Relaxed structures: CaCu2O4

The amount of S in CaCu2O4 was varied, by putting it in place of one O atom (site 1 of 2) in cells of 28 and 14 atoms. In each cell the atoms and the lattice relaxed.

CaCu2O4 (Pmna), relaxed in HSE06:
{"group": "Pmna", "cell": {"a": 5.252, "b": 3.992, "c": 8.212}, "sites": [["Ca", "2a", 0, 0, 0], ["Cu", "4h", 0, 0.3275, 0.6401], ["O", "4f", 0.2298, 0.5, 0.5], ["O", "4g", 0.25, 0.1082, 0.75]]}

S substituting for O (site 1 of 2) in CaCu2O4 (Pmna), 6.25% S, relaxed in HSE06:
28
Lattice="-5.3029 4.3822 -0.0265 5.3029 4.3822 -0.0265 0 -4.3258 -7.8705" pbc="T T T"
O 1.459 -2.1 -7.861
O -1.409 2.299 -7.872
Cu -2.612 -1.389 -6.842
Cu 2.664 -1.314 -6.777
O -1.302 -0.5 -5.95
O 1.407 3.935 -5.995
O -1.312 4.028 -5.974
O 1.324 -0.439 -5.886
Cu 0.007 3.061 -5.15
Cu 0.003 -1.393 -5.043
Ca 2.593 0.351 -4.001
O -4.124 2.219 -3.962
S -1.499 2.219 -3.962
O 1.119 2.219 -3.962
O 4.086 2.219 -3.962
Ca 2.593 4.088 -3.922
Cu 0.003 5.831 -2.88
Cu 0.007 1.378 -2.773
O -1.302 4.939 -1.974
O 1.324 4.877 -2.038
O -1.312 0.411 -1.95
O 1.407 0.504 -1.928
Cu -2.612 5.828 -1.081
Cu 2.664 5.753 -1.147
O -1.409 2.14 -0.051
O 1.459 6.539 -0.063
Ca -5.247 4.382 -0.027
Ca 0.024 4.382 -0.027

S substituting for O (site 1 of 2) in CaCu2O4 (Pmna), 6.25% S, relaxed in PBEsol:
28
Lattice="-5.2678 4.3014 -0.0352 5.2678 4.3014 -0.0352 0 -4.2304 -7.875" pbc="T T T"
O 1.424 -2.067 -7.875
O -1.369 2.25 -7.896
Cu -2.594 -1.328 -6.829
Cu 2.648 -1.268 -6.794
O 1.391 3.921 -5.987
O -1.305 4.013 -6.009
O -1.294 -0.429 -5.928
O 1.315 -0.374 -5.917
Cu -0.009 3.031 -5.165
Cu 0.021 -1.34 -5.053
Ca 2.571 0.365 -4.029
O -4.041 2.186 -3.973
S -1.536 2.186 -3.973
O 1.107 2.186 -3.973
O 4.063 2.186 -3.973
Ca 2.571 4.008 -3.916
Cu 0.021 5.713 -2.893
Cu -0.009 1.341 -2.78
O 1.391 0.451 -1.958
O 1.315 4.746 -2.029
O -1.294 4.802 -2.017
O -1.305 0.359 -1.937
Cu 2.648 5.64 -1.152
Cu -2.594 5.7 -1.116
O 1.424 6.44 -0.07
O -1.369 2.123 -0.05
Ca -5.2 4.301 -0.035
Ca 0.011 4.301 -0.035

S substituting for O (site 1 of 2) in CaCu2O4 (Pmna), 6.25% S, relaxed in r2SCAN:
28
Lattice="-5.2954 4.298 -0.0314 5.2954 4.298 -0.0314 0 -4.2341 -7.9175" pbc="T T T"
O 1.441 -2.067 -7.912
O -1.388 2.243 -7.927
Cu -2.608 -1.339 -6.872
Cu 2.662 -1.274 -6.827
O -1.302 -0.451 -5.971
O 1.401 3.901 -6.022
O -1.308 3.997 -6.034
O 1.322 -0.393 -5.939
Cu 0 3.023 -5.189
Cu 0.011 -1.351 -5.079
Ca 2.58 0.346 -4.04
O -4.091 2.181 -3.99
S -1.511 2.181 -3.99
O 1.118 2.181 -3.99
O 4.08 2.181 -3.99
Ca 2.58 4.016 -3.941
Cu 0.011 5.713 -2.901
Cu 0 1.339 -2.791
O 1.401 0.461 -1.958
O -1.302 4.812 -2.009
O 1.322 4.755 -2.042
O -1.308 0.365 -1.946
Cu 2.662 5.636 -1.154
Cu -2.608 5.701 -1.108
O -1.388 2.119 -0.053
O 1.441 6.429 -0.068
Ca -5.23 4.298 -0.031
Ca 0.014 4.298 -0.031

S substituting for O (site 1 of 2) in CaCu2O4 (Pmna), 12.5% S, relaxed in HSE06:
14
Lattice="0 -4.6926 0.0393 -5.3755 0 0 0 0.0826 -7.7355" pbc="T T T"
Cu -2.634 -1.412 -6.699
O -1.306 -0.463 -5.861
O -3.962 -0.479 -5.849
Cu -5.353 -1.429 -5.036
Ca -2.893 0.041 -3.868
O -4.263 -2.305 -3.848
S -1.454 -2.305 -3.848
Cu -5.353 -3.181 -2.66
O -3.962 -4.131 -1.847
O -1.306 -4.147 -1.835
Cu -2.634 -3.198 -0.997
O -3.851 -2.346 0.02
O -1.418 -2.346 0.02
Ca -5.303 0 0

S substituting for O (site 1 of 2) in CaCu2O4 (Pmna), 12.5% S, relaxed in PBEsol:
14
Lattice="0 -4.4825 0.0364 -5.3485 0 0 0 0.0735 -7.8761" pbc="T T T"
Cu -2.618 -1.344 -6.813
O -3.948 -0.411 -5.968
O -1.301 -0.403 -5.961
Cu -5.314 -1.366 -5.14
O -4.193 -2.204 -3.92
S -1.443 -2.204 -3.92
Ca -2.949 0.037 -3.938
Cu -5.314 -3.043 -2.699
O -3.948 -3.998 -1.872
O -1.301 -4.006 -1.879
Cu -2.618 -3.065 -1.027
O -3.858 -2.241 0.018
O -1.377 -2.241 0.018
Ca -5.28 0 0

S substituting for O (site 1 of 2) in CaCu2O4 (Pmna), 12.5% S, relaxed in r2SCAN:
14
Lattice="0 -4.4708 0.0308 -5.3743 0 0 0 0.0629 -7.9406" pbc="T T T"
Cu -2.629 -1.353 -6.876
O -3.963 -0.433 -6.013
O -1.301 -0.419 -6.03
Cu -5.345 -1.372 -5.186
O -4.231 -2.204 -3.955
S -1.442 -2.204 -3.955
Ca -2.975 0.031 -3.97
Cu -5.345 -3.035 -2.723
O -3.963 -3.975 -1.896
O -1.301 -3.989 -1.88
Cu -2.629 -3.055 -1.034
O -3.866 -2.235 0.015
O -1.394 -2.235 0.015
Ca -5.297 0 0
